Relaxed structures: BaSrZrTiO6

Hydrostatic pressure was applied to BaSrZrTiO6. The atoms and the lattice relaxed at each pressure.

BaSrZrTiO6 (Pmmm), at 2 GPa, relaxed in PBE (VASP):
{"group": "Pmmm", "cell": {"a": 4.103, "b": 5.754, "c": 5.759}, "sites": [["Ba", "1g", 0, 0.5, 0.5], ["O", "1c", 0, 0, 0.5], ["O", "1e", 0, 0.5, 0], ["O", "4v", 0.5, 0.2543, 0.2388], ["Sr", "1a", 0, 0, 0], ["Ti", "1f", 0.5, 0.5, 0], ["Zr", "1d", 0.5, 0, 0.5]]}

BaSrZrTiO6 (Pmmm), at 4 GPa, relaxed in PBE (VASP):
{"group": "Pmmm", "cell": {"a": 4.086, "b": 5.731, "c": 5.737}, "sites": [["Ba", "1g", 0, 0.5, 0.5], ["O", "1c", 0, 0, 0.5], ["O", "1e", 0, 0.5, 0], ["O", "4v", 0.5, 0.2542, 0.2387], ["Sr", "1a", 0, 0, 0], ["Ti", "1f", 0.5, 0.5, 0], ["Zr", "1d", 0.5, 0, 0.5]]}

BaSrZrTiO6 (Pmmm), at 6 GPa, relaxed in PBE (VASP):
{"group": "Pmmm", "cell": {"a": 4.071, "b": 5.71, "c": 5.717}, "sites": [["Ba", "1g", 0, 0.5, 0.5], ["O", "1c", 0, 0, 0.5], ["O", "1e", 0, 0.5, 0], ["O", "4v", 0.5, 0.2542, 0.2385], ["Sr", "1a", 0, 0, 0], ["Ti", "1f", 0.5, 0.5, 0], ["Zr", "1d", 0.5, 0, 0.5]]}

BaSrZrTiO6 (Pmmm), at 8 GPa, relaxed in PBE (VASP):
{"group": "Pmmm", "cell": {"a": 4.056, "b": 5.689, "c": 5.697}, "sites": [["Ba", "1g", 0, 0.5, 0.5], ["O", "1c", 0, 0, 0.5], ["O", "1e", 0, 0.5, 0], ["O", "4v", 0.5, 0.2541, 0.2384], ["Sr", "1a", 0, 0, 0], ["Ti", "1f", 0.5, 0.5, 0], ["Zr", "1d", 0.5, 0, 0.5]]}
